Relaxed structures from a DFT study of B on O's site in Dy2O3 (Ia-3)

They can include metastable forms and reference structures, such as a clean host or a free molecule. Learned potentials proposed many of the starting structures, and made any amorphous part.

A periodic cell (BDy32O47, net moment 1 μB), relaxed in HSE06:
80
Lattice="0 0 -10.5989 0 10.5989 0 10.5989 0 0" pbc="T T T"
Dy 7.937 2.283 -10.565
Dy 2.682 3.001 -10.569
Dy 10.597 5.312 -10.552
Dy 2.658 8.271 -10.594
Dy 0.014 10.557 -10.559
O 1.476 6.698 -9.573
O 9.138 9.181 -9.592
O 3.794 1.364 -9.541
O 6.811 3.915 -9.535
O 9.578 1.481 -9.238
O 1.048 3.791 -9.231
O 6.352 6.792 -9.246
O 4.254 9.097 -9.232
O 6.635 1.03 -9.122
O 3.974 4.258 -9.13
O 9.226 6.354 -9.08
O 1.386 9.538 -9.08
Dy 5.301 2.643 -8.27
Dy 0.004 7.95 -8.258
Dy 2.385 5.351 -8.016
Dy 8.226 10.525 -8.021
Dy 2.986 0.001 -7.923
Dy 7.616 5.295 -7.936
Dy 5.304 7.944 -7.616
Dy 0.002 2.639 -7.531
O 9.243 4.292 -6.78
O 3.951 6.367 -6.782
O 6.647 9.528 -6.786
O 1.365 0.996 -6.744
O 4.234 1.517 -6.655
O 6.364 3.783 -6.663
O 1.077 6.804 -6.664
O 9.528 9.103 -6.662
O 8.886 1.292 -6.534
O 1.691 4.007 -6.512
O 6.799 6.661 -6.349
O 3.809 9.231 -6.345
Dy 5.285 0.008 -5.301
Dy 10.452 0.101 -5.319
Dy 2.586 2.39 -5.312
Dy 7.99 2.921 -5.342
Dy 0.131 5.237 -5.346
Dy 5.32 5.291 -5.296
Dy 2.656 7.641 -5.294
Dy 7.949 8.261 -5.295
B 10.587 2.639 -4.506
O 6.786 1.358 -4.251
O 3.826 3.936 -4.259
O 9.145 6.598 -4.284
O 1.464 9.33 -4.27
O 9.71 3.633 -3.856
O 4.262 6.797 -3.926
O 6.335 9.098 -3.925
O 3.849 1.067 -3.813
O 6.734 4.224 -3.812
O 1.399 6.363 -3.807
O 9.198 9.521 -3.798
Dy 5.301 2.644 -3.013
Dy 0.002 7.947 -3.018
Dy 8.318 5.286 -2.653
Dy 2.992 5.287 -2.646
Dy 2.355 10.533 -2.618
Dy 7.611 10.594 -2.642
Dy 5.319 7.928 -2.315
Dy 0.018 2.632 -2.024
O 6.71 6.321 -1.541
O 3.932 9.533 -1.52
O 9.215 0.994 -1.426
O 6.333 1.493 -1.376
O 4.272 3.792 -1.382
O 1.396 4.291 -1.423
O 9.567 6.789 -1.388
O 1.063 9.071 -1.373
O 1.547 1.336 -1.062
O 9.069 3.941 -1.009
O 3.829 6.657 -1.034
O 6.792 9.217 -1.033
Dy 5.282 0.001 -0.008
Dy 5.345 5.275 -0.025
Dy 7.966 7.59 -0.016

A periodic cell (BDy32O47, charge -1), relaxed in HSE06:
80
Lattice="0 0 -10.5989 0 10.5989 0 10.5989 0 0" pbc="T T T"
Dy 7.943 2.283 -10.564
Dy 2.67 3.002 -10.576
Dy 10.589 5.306 -10.557
Dy 2.652 8.273 -10.597
Dy 0.013 10.563 -10.561
O 1.466 6.704 -9.586
O 9.141 9.178 -9.599
O 3.785 1.363 -9.545
O 6.815 3.916 -9.531
O 9.582 1.481 -9.241
O 1.042 3.792 -9.242
O 6.351 6.788 -9.244
O 4.254 9.096 -9.234
O 6.63 1.029 -9.126
O 3.976 4.256 -9.139
O 9.222 6.356 -9.078
O 1.385 9.536 -9.076
Dy 5.303 2.645 -8.257
Dy 0.003 7.941 -8.24
Dy 2.389 5.367 -8.027
Dy 8.224 10.517 -8.024
Dy 2.982 0.008 -7.912
Dy 7.627 5.281 -7.918
Dy 5.306 7.942 -7.616
Dy 0.007 2.64 -7.536
O 9.262 4.291 -6.78
O 3.96 6.366 -6.786
O 6.638 9.53 -6.79
O 1.36 0.995 -6.738
O 4.244 1.502 -6.665
O 6.378 3.777 -6.659
O 1.094 6.794 -6.666
O 9.506 9.098 -6.67
O 8.886 1.294 -6.566
O 1.733 3.991 -6.569
O 6.8 6.66 -6.352
O 3.807 9.227 -6.345
Dy 5.279 0.016 -5.304
Dy 10.427 0.139 -5.3
Dy 2.538 2.419 -5.287
Dy 8.067 2.897 -5.285
Dy 0.178 5.134 -5.287
Dy 5.333 5.276 -5.3
Dy 2.649 7.637 -5.297
Dy 7.955 8.254 -5.293
B 0.01 2.639 -4.485
O 3.838 3.937 -4.267
O 9.147 6.613 -4.283
O 1.461 9.334 -4.269
O 6.777 1.355 -4.248
O 4.266 6.793 -3.928
O 6.333 9.098 -3.925
O 3.847 1.065 -3.809
O 9.649 3.728 -3.831
O 6.718 4.231 -3.8
O 1.412 6.377 -3.796
O 9.191 9.506 -3.798
Dy 5.3 2.643 -3.021
Dy -0.001 7.942 -3.029
Dy 2.985 5.271 -2.654
Dy 8.326 5.287 -2.673
Dy 7.623 0.004 -2.65
Dy 2.348 10.537 -2.625
Dy 5.318 7.925 -2.319
Dy 0.003 2.637 -2.07
O 6.704 6.329 -1.536
O 3.928 9.534 -1.523
O 9.205 0.986 -1.405
O 6.332 1.497 -1.377
O 4.271 3.786 -1.383
O 1.396 4.306 -1.41
O 9.567 6.794 -1.387
O 1.062 9.075 -1.374
O 1.537 1.344 -1.077
O 9.06 3.944 -1.002
O 3.826 6.654 -1.032
O 6.79 9.221 -1.032
Dy 5.28 0.006 -0.012
Dy 5.349 5.271 -0.028
Dy 7.965 7.588 -0.017

A periodic cell (BDy32O47, charge -2, net moment 1 μB), relaxed in HSE06:
80
Lattice="0 0 -10.5989 0 10.5989 0 10.5989 0 0" pbc="T T T"
Dy 7.937 2.304 -10.586
Dy 2.622 2.999 -10.592
Dy 5.288 5.296 -10.598
Dy 10.574 5.327 -10.582
Dy 7.933 7.62 -10.584
O 3.804 1.371 -9.571
O 1.48 6.694 -9.575
O 9.113 9.217 -9.574
O 6.786 3.929 -9.528
O 4.27 9.071 -9.26
O 9.552 1.505 -9.233
O 1.014 3.818 -9.237
O 6.347 6.769 -9.216
O 6.657 1.033 -9.123
O 3.929 4.248 -9.103
O 9.217 6.357 -9.068
O 1.384 9.533 -9.116
Dy 5.31 2.64 -8.293
Dy 0.007 7.945 -8.271
Dy 2.316 5.331 -7.98
Dy 3.018 10.577 -7.967
Dy 8.275 10.576 -7.974
Dy 7.637 5.271 -7.918
Dy 0.02 2.627 -7.599
Dy 5.306 7.932 -7.616
O 1.395 1.023 -6.907
O 3.946 6.332 -6.808
O 6.671 9.52 -6.816
O 4.348 1.407 -6.726
O 6.378 3.765 -6.652
O 9.264 4.235 -6.74
O 1.046 6.774 -6.652
O 9.512 9.065 -6.712
O 1.581 3.957 -6.468
O 9.039 1.344 -6.438
O 6.811 6.649 -6.358
O 3.81 9.194 -6.352
Dy 2.734 2.371 -5.39
Dy 0.007 0.014 -5.331
Dy 5.33 5.286 -5.299
Dy 2.644 7.591 -5.299
Dy 7.984 8.255 -5.312
Dy 5.317 10.568 -5.298
Dy 8.023 2.949 -5.244
Dy 0.102 5.123 -5.189
O 3.88 3.929 -4.286
O 9.149 6.658 -4.274
O 1.497 9.195 -4.274
O 6.819 1.349 -4.25
B 0.911 1.779 -4.057
O 4.26 6.775 -3.933
O 6.364 9.063 -3.935
O 4.006 1.012 -3.813
O 9.403 3.924 -3.807
O 6.652 4.261 -3.784
O 1.399 6.334 -3.784
O 9.215 9.498 -3.825
Dy 5.31 2.628 -2.999
Dy 0.013 7.953 -3.015
Dy 2.271 0.085 -2.728
Dy 2.978 5.22 -2.674
Dy 7.658 10.594 -2.666
Dy 8.248 5.367 -2.643
Dy 5.27 7.957 -2.324
Dy 10.532 2.725 -2.222
O 6.621 6.382 -1.472
O 3.921 9.555 -1.518
O 9.176 1.037 -1.423
O 6.343 1.494 -1.375
O 4.257 3.776 -1.366
O 1.366 4.337 -1.415
O 9.532 6.844 -1.359
O 1.031 9.12 -1.392
O 3.777 6.647 -1.056
O 6.797 9.233 -1.051
O 1.475 1.396 -1.012
O 9.005 4.008 -0.977
Dy 0.007 0.007 -0.01
Dy 5.283 0.004 -0.04
Dy 2.632 8.302 -0.047

A periodic cell (BDy32O47, charge -3), relaxed in HSE06:
80
Lattice="0 0 -10.5989 0 10.5989 0 10.5989 0 0" pbc="T T T"
Dy 0.011 0.009 -10.59
Dy 7.938 2.305 -10.581
Dy 2.62 3.007 -10.573
Dy 10.566 5.323 -10.573
Dy 7.934 7.621 -10.581
O 3.818 1.374 -9.577
O 1.476 6.697 -9.588
O 9.116 9.21 -9.578
O 6.784 3.929 -9.515
O 4.28 9.054 -9.279
O 9.543 1.51 -9.225
O 1.008 3.824 -9.224
O 6.352 6.76 -9.214
O 6.651 1.027 -9.129
O 3.938 4.252 -9.096
O 9.215 6.36 -9.058
O 1.396 9.507 -9.13
Dy 5.316 2.635 -8.284
Dy 0.013 7.944 -8.262
Dy 2.323 5.35 -7.989
Dy 3.035 10.568 -7.982
Dy 8.267 10.566 -7.978
Dy 7.647 5.262 -7.902
Dy 0.028 2.616 -7.567
Dy 5.31 7.926 -7.617
O 1.395 0.985 -7.013
O 3.954 6.334 -6.805
O 6.665 9.513 -6.817
O 4.358 1.387 -6.738
O 9.272 4.243 -6.711
O 9.501 9.058 -6.727
O 6.392 3.755 -6.642
O 1.058 6.775 -6.65
O 8.991 1.335 -6.46
O 1.618 3.979 -6.498
O 6.815 6.646 -6.358
O 3.815 9.185 -6.356
Dy 2.688 2.362 -5.411
Dy 0.013 0.071 -5.332
Dy 5.334 5.274 -5.297
Dy 2.639 7.597 -5.296
Dy 7.999 8.253 -5.314
Dy 5.311 10.568 -5.298
Dy 8.06 2.935 -5.215
Dy 0.14 5.055 -5.148
O 3.896 3.927 -4.293
O 9.155 6.654 -4.272
O 1.495 9.214 -4.282
O 6.815 1.346 -4.246
B 0.873 1.846 -4.123
O 4.26 6.771 -3.935
O 6.364 9.059 -3.935
O 3.998 1.001 -3.817
O 9.394 3.936 -3.758
O 6.653 4.262 -3.773
O 1.407 6.343 -3.776
O 9.204 9.492 -3.826
Dy 5.301 2.623 -3.012
Dy 0.015 7.965 -3.027
Dy 2.227 0.149 -2.753
Dy 2.97 5.189 -2.687
Dy 7.669 10.596 -2.668
Dy 8.247 5.379 -2.636
Dy 5.258 7.959 -2.328
Dy 10.55 2.714 -2.2
O 6.614 6.392 -1.467
O 3.916 9.561 -1.525
O 9.173 1.03 -1.405
O 6.343 1.498 -1.381
O 4.261 3.767 -1.363
O 1.372 4.347 -1.387
O 9.534 6.855 -1.356
O 1.018 9.135 -1.401
O 3.773 6.638 -1.06
O 6.799 9.232 -1.053
O 1.47 1.403 -0.954
O 8.977 4.032 -0.946
Dy 5.279 0.006 -0.057
Dy 2.624 8.306 -0.074
Dy 5.288 5.292 -0.003

A periodic cell (BDy32O47, charge +1), relaxed in HSE06:
80
Lattice="0 0 -10.5989 0 10.5989 0 10.5989 0 0" pbc="T T T"
Dy 5.258 0.024 -10.573
Dy 7.937 2.365 -10.591
Dy 0.003 5.299 -10.588
Dy 0.095 -0.001 -10.524
O 3.794 1.4 -9.553
O 6.846 3.937 -9.58
O 1.486 6.702 -9.559
O 9.126 9.258 -9.545
O 9.562 1.531 -9.298
O 1.069 3.828 -9.238
O 6.368 6.804 -9.239
O 4.257 9.117 -9.237
O 6.682 1.073 -9.113
O 3.961 4.282 -9.119
O 9.238 6.374 -9.099
O 1.384 9.57 -9.077
Dy 5.315 2.68 -8.295
Dy 0.008 7.951 -8.266
Dy 8.295 0.028 -7.957
Dy 2.346 5.342 -7.977
Dy 7.639 5.315 -7.959
Dy 3.017 0.023 -7.947
Dy 0.024 2.694 -7.631
Dy 5.319 7.967 -7.64
O 1.419 1.108 -6.802
O 9.256 4.275 -6.802
O 3.969 6.372 -6.813
O 6.698 9.557 -6.817
O 4.321 1.48 -6.713
O 6.374 3.831 -6.688
O 1.068 6.815 -6.669
O 9.585 9.145 -6.6
O 9.135 1.387 -6.374
O 1.537 3.973 -6.41
O 6.86 6.712 -6.361
O 3.813 9.234 -6.367
Dy 0.106 0.075 -5.369
Dy 2.749 2.453 -5.371
Dy 5.28 0.014 -5.343
Dy 7.97 2.997 -5.311
Dy 0.051 5.28 -5.298
Dy 5.351 5.343 -5.311
Dy 2.676 7.626 -5.317
Dy 7.947 8.276 -5.337
O 6.777 1.383 -4.285
O 3.895 3.973 -4.297
O 1.499 9.255 -4.285
O 9.154 6.759 -4.234
O 9.533 3.846 -3.938
O 4.27 6.813 -3.94
O 6.367 9.073 -3.948
O 3.956 1.05 -3.833
O 6.701 4.278 -3.815
O 1.411 6.354 -3.804
O 9.296 9.765 -3.503
Dy 5.298 2.69 -3.022
Dy 0.097 7.892 -2.956
B 9.969 0.236 -2.867
Dy 2.286 0.071 -2.687
Dy 3.012 5.273 -2.681
Dy 8.31 5.318 -2.658
Dy 7.325 10.586 -2.641
Dy 0.142 2.745 -2.419
Dy 5.265 7.93 -2.3
O 9.303 0.798 -1.772
O 1.398 4.326 -1.47
O 6.688 6.364 -1.506
O 3.913 9.594 -1.523
O 6.362 1.529 -1.366
O 4.287 3.814 -1.383
O 9.575 6.797 -1.368
O 1.058 9.104 -1.345
O 9.15 3.87 -1.102
O 3.804 6.673 -1.051
O 1.477 1.422 -1.045
O 6.729 9.226 -1.008
Dy 2.666 3.025 -0.011
Dy 5.318 5.319 -0.017
Dy 7.965 7.634 -0.005
Dy 2.663 8.291 -0.01

A periodic cell (BDy32O47, charge +5), relaxed in DD-RSH-CAM:
80
Lattice="0 0 -10.5989 0 10.5989 0 10.5989 0 0" pbc="T T T"
Dy 7.932 2.328 -10.579
Dy 5.289 5.345 -10.587
Dy 10.596 5.365 -10.559
Dy 7.945 7.639 -10.591
Dy 5.347 0.002 -10.541
Dy 2.657 8.265 -10.524
O 3.775 1.395 -9.605
O 6.813 3.977 -9.578
O 9.102 9.254 -9.553
O 1.482 6.716 -9.508
O 9.555 1.496 -9.226
O 1.018 3.823 -9.227
O 6.334 6.839 -9.216
O 6.68 1.082 -9.096
O 3.902 4.292 -9.104
O 9.219 6.388 -9.084
O 4.203 9.144 -9.099
O 1.334 9.654 -9.076
Dy 5.329 2.721 -8.36
Dy 10.583 7.965 -8.27
Dy 2.99 0.05 -8.051
Dy 2.289 5.324 -7.972
Dy 7.606 5.323 -7.966
Dy 8.242 10.595 -8.001
Dy 10.467 2.777 -7.662
Dy 5.331 7.884 -7.654
O 4.325 1.537 -6.774
O 9.194 4.269 -6.795
O 3.902 6.402 -6.762
O 6.602 9.526 -6.815
O 6.32 3.823 -6.665
O 1.022 6.773 -6.649
O 9.463 9.084 -6.644
O 9.134 1.376 -6.366
O 1.454 3.836 -6.4
O 6.777 6.665 -6.346
O 1.713 0.63 -6.099
O 3.439 9.514 -6.029
Dy 2.917 2.524 -5.524
Dy 5.405 0.036 -5.362
Dy 7.918 2.998 -5.308
Dy 5.335 5.338 -5.284
Dy 10.575 5.303 -5.285
Dy 2.629 7.508 -5.279
Dy 7.877 8.22 -5.263
Dy 10.323 10.48 -5.342
B 2.543 10.356 -5.22
O 1.65 9.509 -4.385
O 3.344 0.638 -4.304
O 6.674 1.42 -4.22
O 3.868 3.869 -4.172
O 9.098 6.651 -4.233
O 9.63 3.69 -3.959
O 4.243 6.779 -3.915
O 6.318 9.144 -3.943
O 6.723 4.287 -3.788
O 1.359 6.41 -3.796
O 9.229 9.527 -3.749
Dy 5.43 2.822 -2.88
Dy 10.553 7.908 -2.918
Dy 7.572 0.011 -2.611
Dy 2.982 5.336 -2.599
Dy 8.284 5.341 -2.611
Dy 2.401 10.5 -2.403
Dy 5.313 7.946 -2.306
Dy 10.497 2.788 -2.179
O 9.209 1.088 -1.514
O 1.349 4.318 -1.472
O 6.676 6.36 -1.497
O 9.548 6.828 -1.362
O 1.089 9.083 -1.376
O 3.97 9.563 -1.415
O 6.319 1.501 -1.347
O 4.248 3.856 -1.349
O 1.479 1.431 -1.22
O 9.105 3.962 -1.018
O 3.795 6.716 -1.031
O 6.79 9.242 -1.041
Dy 10.546 0.009 -0.016
Dy 2.64 3.036 -0.01

A periodic cell (BDy32O47, charge +4, net moment 1 μB), relaxed in DD-RSH-CAM:
80
Lattice="0 0 -10.5989 0 10.5989 0 10.5989 0 0" pbc="T T T"
Dy 5.341 0.019 -10.554
Dy 7.937 2.345 -10.585
Dy 2.637 3.041 -10.598
Dy 5.287 5.356 -10.588
Dy 10.591 5.362 -10.575
Dy 7.94 7.646 -10.59
Dy 2.645 8.288 -10.55
O 3.793 1.41 -9.592
O 6.802 3.984 -9.57
O 1.483 6.725 -9.516
O 9.095 9.253 -9.536
O 9.545 1.506 -9.22
O 1.012 3.836 -9.228
O 6.33 6.848 -9.209
O 6.675 1.09 -9.087
O 3.904 4.303 -9.106
O 9.219 6.392 -9.085
O 4.212 9.142 -9.126
O 1.34 9.649 -9.084
Dy 5.31 2.722 -8.33
Dy 10.587 7.976 -8.256
Dy 3.003 0.05 -8.056
Dy 8.255 0.005 -7.985
Dy 2.284 5.316 -7.974
Dy 7.601 5.333 -7.964
Dy 10.459 2.792 -7.667
Dy 5.314 7.898 -7.641
O 9.195 4.281 -6.795
O 3.905 6.382 -6.774
O 6.61 9.529 -6.828
O 4.278 1.564 -6.734
O 6.347 3.822 -6.665
O 1.016 6.755 -6.65
O 9.49 9.124 -6.627
O 9.137 1.399 -6.365
O 1.45 3.828 -6.41
O 6.772 6.674 -6.341
O 1.754 0.516 -6.15
O 3.495 9.434 -6.079
Dy 5.418 0.056 -5.376
Dy 2.785 2.465 -5.407
Dy 7.928 3.011 -5.294
Dy 5.326 5.315 -5.299
Dy 10.573 5.288 -5.269
Dy 2.632 7.471 -5.283
Dy 7.903 8.24 -5.273
B 2.589 10.263 -5.252
Dy 10.364 10.56 -5.276
O 1.681 9.431 -4.414
O 3.411 0.514 -4.331
O 6.693 1.424 -4.219
O 3.871 3.849 -4.181
O 9.106 6.665 -4.242
O 6.332 9.153 -3.952
O 9.542 3.782 -3.919
O 4.25 6.758 -3.917
O 6.7 4.297 -3.781
O 1.362 6.383 -3.791
O 9.231 9.52 -3.743
Dy 5.43 2.819 -2.886
Dy 10.563 7.909 -2.935
Dy 7.585 0.015 -2.611
Dy 2.987 5.315 -2.603
Dy 8.283 5.343 -2.615
Dy 2.336 10.564 -2.441
Dy 5.295 7.969 -2.32
Dy 10.538 2.752 -2.234
O 9.207 1.092 -1.504
O 1.355 4.308 -1.471
O 6.662 6.383 -1.494
O 6.329 1.51 -1.352
O 9.546 6.841 -1.368
O 1.071 9.105 -1.395
O 3.943 9.606 -1.443
O 4.256 3.853 -1.347
O 1.465 1.422 -1.091
O 9.104 3.968 -1.026
O 3.785 6.724 -1.042
O 6.783 9.25 -1.046
Dy 10.544 0.02 -0.007

A periodic cell (BDy32O47, charge +3), relaxed in DD-RSH-CAM:
80
Lattice="0 0 -10.5989 0 10.5989 0 10.5989 0 0" pbc="T T T"
Dy 5.279 0.001 -10.555
Dy 7.903 2.358 -10.567
Dy 0.018 5.307 -10.563
Dy 5.313 5.313 -10.596
Dy 7.965 7.614 -10.596
Dy 2.669 8.265 -10.578
Dy 0.084 10.59 -10.53
O 6.836 3.928 -9.567
O 9.133 9.252 -9.564
O 3.795 1.38 -9.548
O 1.492 6.682 -9.548
O 9.553 1.515 -9.307
O 1.071 3.8 -9.23
O 6.364 6.798 -9.229
O 4.239 9.116 -9.219
O 6.677 1.069 -9.115
O 3.947 4.263 -9.108
O 9.234 6.344 -9.1
O 1.369 9.582 -9.065
Dy 5.323 2.684 -8.306
Dy 10.594 7.926 -8.295
Dy 3.006 0.004 -7.957
Dy 8.264 0.004 -7.976
Dy 2.335 5.32 -7.958
Dy 7.623 5.303 -7.947
Dy 0.003 2.678 -7.624
Dy 5.295 7.942 -7.635
O 9.234 4.24 -6.795
O 3.954 6.346 -6.793
O 6.654 9.563 -6.798
O 1.424 1.104 -6.692
O 4.302 1.52 -6.704
O 6.371 3.803 -6.669
O 1.069 6.828 -6.679
O 9.524 9.069 -6.64
O 9.147 1.332 -6.377
O 1.493 3.953 -6.354
O 6.83 6.697 -6.353
O 3.791 9.238 -6.363
Dy 2.826 2.423 -5.455
Dy 0.074 10.501 -5.486
Dy 7.972 2.955 -5.301
Dy 0.001 5.348 -5.342
Dy 5.346 5.323 -5.301
Dy 2.683 7.607 -5.307
Dy 7.893 8.255 -5.339
Dy 5.267 10.583 -5.329
O 6.714 1.366 -4.261
O 3.843 3.968 -4.273
O 1.501 9.245 -4.255
O 9.124 6.766 -4.218
O 9.639 3.813 -3.955
O 3.76 1.129 -3.861
O 4.283 6.809 -3.929
O 6.355 9.098 -3.932
O 6.714 4.238 -3.81
O 1.394 6.34 -3.806
O 9.36 9.823 -3.562
B 9.972 0.345 -3
Dy 5.283 2.694 -3.004
Dy 0.081 7.872 -2.944
Dy 3.031 5.328 -2.651
Dy 8.303 5.313 -2.662
Dy 2.357 10.532 -2.605
Dy 7.353 10.581 -2.631
Dy 0.044 2.812 -2.29
Dy 5.301 7.906 -2.288
O 9.375 0.829 -1.843
O 1.406 4.307 -1.495
O 6.703 6.338 -1.498
O 3.94 9.555 -1.5
O 6.363 1.506 -1.369
O 4.272 3.82 -1.381
O 9.576 6.765 -1.365
O 1.065 9.098 -1.344
O 1.5 1.409 -1.137
O 9.153 3.845 -1.09
O 3.822 6.682 -1.034
O 6.752 9.218 -1.016
Dy 2.679 3.003 -0.006

A periodic cell (BDy32O47, charge +2, net moment 1 μB), relaxed in DD-RSH-CAM:
80
Lattice="0 0 -10.5989 0 10.5989 0 10.5989 0 0" pbc="T T T"
Dy 5.267 0.018 -10.561
Dy 7.924 2.367 -10.585
Dy 0.011 5.303 -10.58
Dy 2.667 8.284 -10.594
Dy 0.089 0.002 -10.531
O 3.795 1.397 -9.55
O 6.842 3.939 -9.58
O 1.487 6.7 -9.556
O 9.131 9.261 -9.554
O 9.559 1.529 -9.305
O 1.075 3.82 -9.236
O 6.368 6.806 -9.238
O 4.245 9.123 -9.228
O 6.681 1.077 -9.117
O 3.957 4.278 -9.119
O 9.237 6.368 -9.106
O 1.378 9.581 -9.077
Dy 5.32 2.688 -8.302
Dy 0.004 7.946 -8.282
Dy 3.009 0.024 -7.95
Dy 8.281 0.024 -7.971
Dy 2.344 5.338 -7.972
Dy 7.635 5.315 -7.959
Dy 0.017 2.695 -7.631
Dy 5.31 7.963 -7.642
O 9.248 4.266 -6.806
O 3.963 6.369 -6.805
O 6.681 9.567 -6.812
O 1.421 1.114 -6.748
O 4.304 1.511 -6.71
O 6.376 3.826 -6.685
O 1.072 6.829 -6.678
O 9.557 9.12 -6.614
O 9.143 1.372 -6.382
O 1.52 3.973 -6.387
O 6.847 6.713 -6.363
O 3.808 9.245 -6.369
Dy 0.082 0.001 -5.429
Dy 2.782 2.447 -5.399
Dy 5.277 0.016 -5.343
Dy 7.974 2.985 -5.309
Dy 0.028 5.324 -5.327
Dy 5.353 5.341 -5.311
Dy 2.682 7.627 -5.316
Dy 7.917 8.274 -5.338
O 6.753 1.383 -4.275
O 3.878 3.978 -4.291
O 1.502 9.267 -4.269
O 9.144 6.773 -4.23
O 9.582 3.841 -3.957
O 3.888 1.09 -3.852
O 4.275 6.815 -3.938
O 6.357 9.095 -3.944
O 6.713 4.267 -3.818
O 1.405 6.357 -3.812
O 9.319 9.788 -3.52
Dy 5.299 2.701 -3.016
B 9.946 0.296 -2.939
Dy 0.093 7.888 -2.948
Dy 3.019 5.302 -2.672
Dy 8.313 5.32 -2.666
Dy 2.336 0.011 -2.643
Dy 7.332 10.588 -2.634
Dy 0.099 2.774 -2.372
Dy 5.283 7.922 -2.299
O 9.331 0.816 -1.801
O 1.403 4.321 -1.482
O 6.699 6.357 -1.507
O 3.924 9.579 -1.513
O 6.36 1.523 -1.367
O 4.279 3.824 -1.388
O 9.58 6.785 -1.37
O 1.068 9.118 -1.354
O 1.488 1.419 -1.095
O 9.161 3.856 -1.109
O 3.813 6.684 -1.051
O 6.733 9.225 -1.012
Dy 2.674 3.022 -0.012
Dy 5.318 5.321 -0.013
Dy 7.967 7.63 -0.006

A periodic cell (BDy32O47, charge +1, net moment 2 μB), relaxed in DD-RSH-CAM:
80
Lattice="0 0 -10.5989 0 10.5989 0 10.5989 0 0" pbc="T T T"
Dy 7.927 2.295 -10.576
Dy 2.688 3.009 -10.582
Dy 0.005 5.336 -10.56
Dy 2.667 8.272 -10.586
Dy 0.007 10.558 -10.568
O 3.804 1.373 -9.556
O 1.483 6.701 -9.562
O 9.126 9.205 -9.57
O 6.81 3.928 -9.544
O 9.573 1.492 -9.245
O 1.049 3.803 -9.245
O 6.359 6.795 -9.239
O 4.258 9.107 -9.232
O 6.654 1.044 -9.123
O 3.96 4.264 -9.131
O 9.231 6.362 -9.082
O 1.384 9.547 -9.087
Dy 5.304 2.654 -8.295
Dy 0.005 7.957 -8.272
Dy 2.373 5.35 -8.006
Dy 8.242 10.562 -7.996
Dy 2.991 0.008 -7.943
Dy 7.625 5.301 -7.944
Dy 0.009 2.647 -7.59
Dy 5.308 7.954 -7.621
O 1.377 1.033 -6.755
O 9.244 4.257 -6.757
O 3.945 6.375 -6.78
O 6.655 9.545 -6.779
O 4.255 1.521 -6.676
O 6.346 3.8 -6.674
O 1.074 6.824 -6.665
O 9.528 9.104 -6.669
O 8.983 1.327 -6.48
O 1.619 4.004 -6.488
O 6.807 6.672 -6.359
O 3.807 9.239 -6.356
Dy 10.501 0.016 -5.355
Dy 2.66 2.412 -5.362
Dy 7.912 2.927 -5.367
Dy 0.106 5.311 -5.357
Dy 5.276 0.002 -5.3
Dy 5.325 5.324 -5.297
Dy 2.669 7.654 -5.295
Dy 7.94 8.268 -5.292
B 0.052 2.609 -4.449
O 6.762 1.364 -4.259
O 3.844 3.954 -4.271
O 9.134 6.602 -4.268
O 1.48 9.346 -4.255
O 9.733 3.572 -3.956
O 4.261 6.811 -3.926
O 6.337 9.107 -3.926
O 3.818 1.099 -3.826
O 6.746 4.224 -3.823
O 1.391 6.383 -3.815
O 9.214 9.526 -3.813
Dy 5.298 2.655 -3.005
Dy 0.001 7.957 -2.998
Dy 7.618 0.004 -2.654
Dy 2.989 5.3 -2.656
Dy 8.289 5.317 -2.638
Dy 2.375 10.538 -2.598
Dy 5.32 7.938 -2.313
Dy 0.008 2.649 -2.014
O 6.707 6.335 -1.533
O 3.934 9.542 -1.516
O 9.216 1.011 -1.429
O 6.336 1.494 -1.383
O 4.267 3.811 -1.388
O 1.392 4.298 -1.429
O 9.556 6.803 -1.383
O 1.075 9.081 -1.369
O 1.533 1.353 -1.084
O 9.086 3.944 -1.04
O 3.826 6.667 -1.046
O 6.799 9.226 -1.048
Dy 5.301 -0.001 -0.003
Dy 5.332 5.295 -0.017
Dy 7.958 7.612 -0.005

A periodic cell (BDy32O47, net moment 1 μB), relaxed in DD-RSH-CAM:
80
Lattice="0 0 -10.5989 0 10.5989 0 10.5989 0 0" pbc="T T T"
Dy 7.934 2.284 -10.563
Dy 2.683 3 -10.568
Dy 10.597 5.316 -10.55
Dy 2.658 8.269 -10.595
Dy 0.013 10.556 -10.559
O 1.476 6.699 -9.568
O 9.138 9.18 -9.588
O 3.798 1.365 -9.539
O 6.808 3.915 -9.533
O 9.575 1.479 -9.238
O 1.049 3.794 -9.231
O 6.354 6.79 -9.245
O 4.252 9.098 -9.232
O 6.635 1.031 -9.125
O 3.973 4.256 -9.132
O 9.224 6.358 -9.082
O 1.387 9.534 -9.082
Dy 5.302 2.643 -8.27
Dy 0.004 7.949 -8.257
Dy 2.385 5.35 -8.014
Dy 8.225 10.526 -8.021
Dy 2.986 -0.001 -7.925
Dy 7.617 5.296 -7.937
Dy 5.304 7.943 -7.618
Dy 0.001 2.639 -7.535
O 9.24 4.29 -6.779
O 3.95 6.369 -6.78
O 6.648 9.524 -6.785
O 1.369 0.998 -6.745
O 4.237 1.512 -6.66
O 6.365 3.786 -6.664
O 1.079 6.803 -6.665
O 9.524 9.103 -6.665
O 8.889 1.291 -6.537
O 1.687 4.007 -6.514
O 6.796 6.662 -6.352
O 3.812 9.229 -6.347
Dy 5.287 0.006 -5.302
Dy 10.456 0.093 -5.325
Dy 2.595 2.392 -5.319
Dy 7.988 2.919 -5.342
Dy 0.127 5.24 -5.346
Dy 5.32 5.292 -5.296
Dy 2.658 7.642 -5.294
Dy 7.948 8.258 -5.295
B 10.585 2.639 -4.503
O 3.832 3.935 -4.258
O 9.146 6.598 -4.28
O 1.464 9.328 -4.266
O 6.784 1.358 -4.249
O 9.708 3.635 -3.854
O 4.259 6.794 -3.924
O 6.338 9.1 -3.924
O 3.849 1.068 -3.816
O 6.736 4.222 -3.815
O 1.399 6.365 -3.809
O 9.198 9.517 -3.803
Dy 5.302 2.643 -3.012
Dy 0.003 7.947 -3.016
Dy 8.316 5.287 -2.652
Dy 2.99 5.286 -2.647
Dy 2.354 10.537 -2.617
Dy 7.614 10.595 -2.643
Dy 5.318 7.929 -2.316
Dy 0.016 2.635 -2.015
O 6.71 6.324 -1.538
O 3.93 9.532 -1.518
O 9.213 0.997 -1.419
O 6.335 1.49 -1.378
O 4.27 3.794 -1.383
O 1.397 4.291 -1.416
O 9.563 6.787 -1.389
O 1.066 9.075 -1.374
O 1.544 1.337 -1.058
O 9.069 3.944 -1.008
O 3.83 6.657 -1.037
O 6.79 9.216 -1.037
Dy 5.283 0 -0.009
Dy 5.344 5.276 -0.025
Dy 7.964 7.593 -0.016
